Relaxed structures: MoO3

The crystal structure of MoO3 was changed from Pnma to P21/m or Cmcm. The composition was held, and the atoms and the lattice relaxed within each structure's symmetry.

MoO3 (Pnma), relaxed in LDA (CP2K):
{"group": "Pnma", "cell": {"a": 13.499, "b": 3.686, "c": 3.819}, "sites": [["Mo", "4c", 0.106, 0.25, 0.0606], ["O", "4c", 0.067, 0.75, 0.9977], ["O", "4c", 0.0876, 0.25, 0.5216], ["O", "4c", 0.2305, 0.25, 0.0279]]}

MoO3 (P21/m), relaxed in LDA (CP2K):
{"group": "P2_1/m", "cell": {"a": 3.819, "b": 3.685, "c": 6.955, "beta": 103.87}, "sites": [["Mo", "2e", 0.3466, 0.75, 0.2879], ["O", "2e", 0.0981, 0.25, 0.6751], ["O", "2e", 0.2697, 0.75, 0.0391], ["O", "2e", 0.4442, 0.25, 0.3662]]}

MoO3 (Cmcm), unstable to distortion according to a learned potential, relaxed in rVV10 (our DFT code):
{"group": "Cmcm", "cell": {"a": 3.79, "b": 14.407, "c": 3.765}, "sites": [["Mo", "4c", 0, 0.106, 0.25], ["O", "4c", 0, 0.0695, 0.75], ["O", "4c", 0, 0.2231, 0.25], ["O", "4c", 0, 0.4147, 0.75]]}
